Mo4Al (I4/m)

Mo4Al was modelled from Mo4Ag (I4/m; itself made from Mo by substitution) by replacing Ag by Al.

We optimised the atoms and lattice with plane-wave r2SCAN, keeping the symmetry. For comparison we relaxed it with PBEsol.

Computing times, on virtual CPUs of a shared AMD EPYC server
Method | k-points | One run
r2SCAN | 13×13×13 | 89 s on 1 CPU
PBEsol | 13×13×13 | 47 s on 1 CPU
r2SCAN+SOC | 13×13×13 | 1.7 min on 2 CPUs
HSE06 | 11×11×11 | 53 s on 12 CPUs
HISS | 11×11×11 | 72 s on 12 CPUs
PBEsol+DMFT (w2dynamics) | 12×12×12 | not given
One run is the wall time to compute the 5-atom cell from scratch, at fixed geometry with those k-points, plus any analysis of its bands, orbitals and charges, which differs between methods. DMFT's k-points and times are for primitive cells, which can have fewer atoms, and one run covers its bands and all the iterations of its loop.

The plasma energy is the unscreened one, from the bands' slopes on the Fermi surface, which was sampled on a fine grid of its own, and not on the k-mesh. It is not the plasmon's energy, which is shifted by transitions between bands. Among metals that have been measured, Drude fits to optical data mostly come within 10% of such values for simple and noble metals. They are up to about 40% lower for transition metals and their compounds, and lower still for strongly correlated ones. The mean over directions is a root mean square. The resistivity is only the part that phonons cause in a perfect, ordered crystal, by the Boltzmann equation with harmonic phonons and no thermal expansion. In tests, half of 74 compounds measured 1.1 to 2 times r2SCAN's value, or 1.2 to 2.1 times PBEsol's, in part from their defects. A quarter measured more, carbides often several times as much, and a few about a third less than was computed. The mean over directions is the inverse of the mean conductivity, and is near a polycrystal's value.

The crystal is tetragonal (I4/m). Its primitive cell in POSCAR format:
Mo4Al
1.0
-3.4903 3.4903 1.5822
3.4903 -3.4903 1.5822
3.4903 3.4903 -1.5822
Mo Al
4 1
Direct
0.3898 0.193 0.5829
0.193 0.6102 0.8032
0.807 0.3898 0.1968
0.6102 0.807 0.4171
0 0 0

Formation energy (eV/atom): r2SCAN gives −0.125, PBEsol gives −0.112
Volume per atom (Å³): r2SCAN gives 15.42, PBEsol gives 15.15
Resistivity from phonons at 300 K (mean over directions), in μΩ cm: r2SCAN gives 29.0, PBEsol gives 25.8
Drude plasma energy (mean over directions), in eV: r2SCAN gives 4.01, PBEsol gives 4.08

It has no band gap in r2SCAN, and the states at the Fermi level are mainly Mo d. It has none in HSE06 or HISS either. Dynamical mean-field theory (PBEsol+DMFT in w2dynamics; U = 3.2 eV and J = 0.53 eV on Mo d) describes the paramagnet at 600 K. Such results depend on U and J. The paramagnet is a Fermi liquid. It has a mass enhancement of 1.1 and no large unscreened d moment.

At 0 K, r2SCAN finds no imaginary vibration in a supercell of 320 atoms.